Relaxed structures: Ba2CaF6

Films of Ba2CaF6 with (010) faces were cut to different thicknesses. Each has the bulk's composition, and bare surfaces. The in-plane lattice was held at the bulk's, and all atoms relaxed.

Ba2CaF6 (Immm), relaxed in PBEsol:
{"group": "Immm", "cell": {"a": 4.191, "b": 5.942, "c": 12.416}, "sites": [["Ba", "4i", 0, 0, 0.3367], ["Ca", "2a", 0, 0, 0], ["F", "4h", 0, 0.2765, 0.5], ["F", "8l", 0, 0.2354, 0.1542]]}

Ba2CaF6 (Immm), relaxed in HSE06:
{"group": "Immm", "cell": {"a": 4.238, "b": 6.001, "c": 12.543}, "sites": [["Ba", "4i", 0, 0, 0.3367], ["Ca", "2a", 0, 0, 0], ["F", "4h", 0, 0.2758, 0.5], ["F", "8l", 0, 0.2356, 0.1541]]}

The (010) surface of Ba2CaF6 (Immm), 5.9 Å film, relaxed in r2SCAN:
18
Lattice="12.4984 0 0 0 4.2169 0 0 0 18.7686" pbc="T T F"
F 0 2.108 6.557
F 4.499 2.108 6.9
F 7.999 2.108 6.9
Ba 2.181 2.108 7.726
Ba 10.318 2.108 7.726
Ca 6.249 2.108 8.192
F 1.981 0 9.084
F 6.249 0 9.103
F 10.517 0 9.084
F 0 2.108 9.666
F 4.268 2.108 9.684
F 8.23 2.108 9.684
Ca 0 0 10.576
Ba 4.068 0 11.043
Ba 8.43 0 11.043
F 1.75 0 11.869
F 10.748 0 11.869
F 6.249 0 12.211

The (010) surface of Ba2CaF6 (Immm), 5.9 Å film, relaxed in PBEsol:
18
Lattice="12.4157 0 0 0 4.1907 0 0 0 18.7686" pbc="T T F"
F 0 2.095 6.586
F 4.451 2.095 6.911
F 7.965 2.095 6.911
Ba 2.158 2.095 7.747
Ba 10.257 2.095 7.747
Ca 6.208 2.095 8.175
F 1.973 0 9.076
F 6.208 0 9.079
F 10.443 0 9.076
F 0 2.095 9.69
F 4.235 2.095 9.692
F 8.181 2.095 9.692
Ca 0 0 10.594
Ba 4.05 0 11.021
Ba 8.366 0 11.021
F 1.757 0 11.857
F 10.658 0 11.857
F 6.208 0 12.182

The (010) surface of Ba2CaF6 (Immm), 5.9 Å film, relaxed in HSE06:
18
Lattice="12.543 0 0 0 4.2377 0 0 0 18.7686" pbc="T T F"
F 0 2.119 6.567
F 4.496 2.119 6.902
F 8.047 2.119 6.902
Ba 2.182 2.119 7.724
Ba 10.361 2.119 7.724
Ca 6.271 2.119 8.167
F 1.983 0 9.047
F 6.271 0 9.05
F 10.56 0 9.047
F 0 2.119 9.719
F 4.289 2.119 9.721
F 8.254 2.119 9.721
Ca 0 0 10.602
Ba 4.09 0 11.044
Ba 8.453 0 11.044
F 1.775 0 11.867
F 10.768 0 11.867
F 6.271 0 12.202

The (010) surface of Ba2CaF6 (Immm), 8.9 Å film, relaxed in r2SCAN:
27
Lattice="12.4984 0 0 0 4.2169 0 0 0 21.7396" pbc="T T F"
F 6.249 0 6.521
F 4.053 2.108 6.5
F 8.445 2.108 6.5
Ca 6.249 2.108 7.151
Ba 2.233 2.108 7.953
Ba 10.266 2.108 7.953
F 1.848 0 9.348
F 6.249 0 9.262
F 10.651 0 9.348
F 4.116 2.108 9.383
F 8.382 2.108 9.383
F 0 2.108 9.496
Ca 0 0 10.87
Ba 4.346 0 10.87
Ba 8.153 0 10.87
F 0 2.108 12.244
F 1.848 0 12.391
F 10.651 0 12.391
F 4.116 2.108 12.357
F 8.382 2.108 12.357
F 6.249 0 12.477
Ba 2.233 2.108 13.786
Ba 10.266 2.108 13.786
Ca 6.249 2.108 14.589
F 6.249 0 15.218
F 4.053 2.108 15.239
F 8.445 2.108 15.239

The (010) surface of Ba2CaF6 (Immm), 8.9 Å film, relaxed in PBEsol:
27
Lattice="12.4157 0 0 0 4.1907 0 0 0 21.7396" pbc="T T F"
F 6.208 0 6.48
F 4.008 2.095 6.516
F 8.408 2.095 6.516
Ca 6.208 2.095 7.083
Ba 2.21 2.095 7.981
Ba 10.205 2.095 7.981
F 1.834 0 9.343
F 6.208 0 9.275
F 10.582 0 9.343
F 4.057 2.095 9.412
F 8.358 2.095 9.412
F 0 2.095 9.504
Ca 0 0 10.87
Ba 4.323 0 10.87
Ba 8.093 0 10.87
F 0 2.095 12.235
F 4.057 2.095 12.328
F 8.358 2.095 12.328
F 1.834 0 12.396
F 10.582 0 12.396
F 6.208 0 12.464
Ba 2.21 2.095 13.759
Ba 10.205 2.095 13.759
Ca 6.208 2.095 14.656
F 4.008 2.095 15.223
F 8.408 2.095 15.223
F 6.208 0 15.26

The (010) surface of Ba2CaF6 (Immm), 8.9 Å film, relaxed in HSE06:
27
Lattice="12.543 0 0 0 4.2377 0 0 0 21.7396" pbc="T T F"
F 6.271 0 6.35
F 4.039 2.119 6.467
F 8.504 2.119 6.467
Ca 6.271 2.119 6.922
Ba 2.232 2.119 7.964
Ba 10.311 2.119 7.964
F 6.271 0 9.246
F 1.832 0 9.313
F 10.711 0 9.313
F 4.057 2.119 9.428
F 8.486 2.119 9.428
F 0 2.119 9.478
Ca 0 0 10.87
Ba 4.383 0 10.87
Ba 8.16 0 10.87
F 0 2.119 12.261
F 4.057 2.119 12.311
F 8.486 2.119 12.311
F 1.832 0 12.426
F 10.711 0 12.426
F 6.271 0 12.494
Ba 2.232 2.119 13.776
Ba 10.311 2.119 13.776
Ca 6.271 2.119 14.817
F 4.039 2.119 15.273
F 8.504 2.119 15.273
F 6.271 0 15.389

The (010) surface of Ba2CaF6 (Immm), 11.9 Å film, relaxed in r2SCAN:
36
Lattice="12.4984 0 0 0 4.2169 0 0 0 24.7106" pbc="T T F"
F 4.173 2.108 6.458
F 8.326 2.108 6.458
F 6.249 0 6.816
Ca 6.249 2.108 7.319
Ba 2.33 2.108 7.89
Ba 10.168 2.108 7.89
F 0 2.108 9.039
F 1.945 0 9.256
F 10.554 0 9.256
F 6.249 0 9.538
F 4.142 2.108 9.501
F 8.356 2.108 9.501
Ca 0 0 10.669
Ba 4.28 0 10.996
Ba 8.219 0 10.996
F 0 2.108 11.801
F 1.845 0 12.094
F 10.654 0 12.094
F 4.404 2.108 12.617
F 8.094 2.108 12.617
F 6.249 0 12.91
Ba 1.969 2.108 13.715
Ba 10.529 2.108 13.715
Ca 6.249 2.108 14.042
F 2.107 0 15.21
F 10.391 0 15.21
F 0 2.108 15.172
F 4.305 2.108 15.455
F 8.194 2.108 15.455
F 6.249 0 15.672
Ba 3.919 0 16.821
Ba 8.579 0 16.821
Ca 0 0 17.391
F 0 2.108 17.895
F 2.076 0 18.253
F 10.422 0 18.253

The (010) surface of Ba2CaF6 (Immm), 11.9 Å film, relaxed in PBEsol:
36
Lattice="12.4157 0 0 0 4.1907 0 0 0 24.7106" pbc="T T F"
F 4.101 2.095 6.452
F 8.314 2.095 6.452
F 6.208 0 6.697
Ca 6.208 2.095 7.157
Ba 2.301 2.095 7.933
Ba 10.115 2.095 7.933
F 0 2.095 9.065
F 1.918 0 9.25
F 10.497 0 9.25
F 6.208 0 9.536
F 4.042 2.095 9.573
F 8.374 2.095 9.573
Ca 0 0 10.681
Ba 4.261 0 11.012
Ba 8.155 0 11.012
F 0 2.095 11.82
F 1.841 0 12.084
F 10.575 0 12.084
F 4.367 2.095 12.627
F 8.048 2.095 12.627
F 6.208 0 12.89
Ba 1.947 2.095 13.699
Ba 10.469 2.095 13.699
Ca 6.208 2.095 14.029
F 2.166 0 15.138
F 10.25 0 15.138
F 0 2.095 15.175
F 4.29 2.095 15.46
F 8.126 2.095 15.46
F 6.208 0 15.646
Ba 3.907 0 16.778
Ba 8.509 0 16.778
Ca 0 0 17.553
F 0 2.095 18.013
F 2.106 0 18.259
F 10.309 0 18.259
